Computed properties of TaNbSn4 (I422)

TaNbSn4 was derived from TaSn2 (I4/mcm) by replacing 50% of the Ta by Nb in an ordered pattern.

How was it computed?
Our DFT code relaxed the cell in r2SCAN, with our DFT code's soft PAW datasets, plane waves to 500 eV, Gaussian smearing of 0.1 eV. A copy was also relaxed with the hybrid HSE06 (our DFT code) and PBEsol (our DFT code).

Computing times, on virtual CPUs of a shared AMD EPYC server
Method | k-points | One run
r2SCAN (our DFT code) | 8×8×8 | 72 s on 1 CPU
r2SCAN (GPAW) | 8×8×8 | not given
PBEsol (our DFT code) | 8×8×8 | 39 s on 1 CPU
r2SCAN+SOC (our DFT code) | 8×8×8 | 2.2 min on 1 CPU
TM (VASP) | 8×8×8 | not given
HSE12s (our DFT code) | 7×7×7 | 64 s on 6 CPUs
HSE06 (our DFT code) | 7×7×7 | 59 s on 6 CPUs
PBEsol+DMFT (w2dynamics) | 8×8×8 | not given
One run is the wall time to compute the 6-atom cell from scratch, at fixed geometry with those k-points, plus any analysis of its bands, orbitals and charges, which differs between methods. DMFT's k-points and times are for primitive cells, which can have fewer atoms, and one run covers its bands and all the iterations of its loop.

HSE06 tends to make a metal's bands too wide and its moments too large, so a GGA is often nearer to measurement. The density of states is a broadened average over interpolated bands, and can be 20% or more from the value at the Fermi level itself.

Where are the atoms?
The crystal is tetragonal (I422). Its primitive cell in POSCAR format:
TaNbSn4
1.0
2.9019 4.8427 0
-5.6456 -0.0132 0
1.3719 -2.4148 4.9153
Sn Ta Nb
4 1 1
Direct
0.1595 0.6595 0.819
0.8405 0.3405 0.181
0.6595 0.8405 0.5
0.3405 0.1595 0.5
0.75 0.75 0
0.25 0.25 0

What is known of its stability?
At 0 K, PBEsol finds no imaginary vibration at the zone centre, though the machine-learned potential SevenNet-l3i5 finds almost no stiffness against one strain.

What does the calculation predict?
Property | Method and value
Formation energy (eV/atom) | r2SCAN gives −0.018, HSE06 gives −0.076, PBEsol gives −0.120
Volume per atom (Å³) | r2SCAN gives 22.37, HSE06 gives 22.15, PBEsol gives 21.83
Bulk modulus (GPa) | HSE06 gives 112, PBEsol gives 110
Density of states at E_F (states/eV per atom) | r2SCAN gives 0.55, HSE06 gives 0.49, PBEsol gives 0.59
Shear modulus (GPa) | PBEsol gives 59
Debye temperature from elasticity (K) | PBEsol gives 297

It has no band gap in r2SCAN, and the states at the Fermi level are mainly Sn p, Nb d and Ta d. It has none in HSE12s or HSE06 either. Dynamical mean-field theory (PBEsol+DMFT in w2dynamics; U = 3 eV and J = 0.48 eV on Nb d) describes the paramagnet at 600 K. Such results depend on U and J. The paramagnet is a Fermi liquid. It has a mass enhancement of 1.1 and no large unscreened d moment.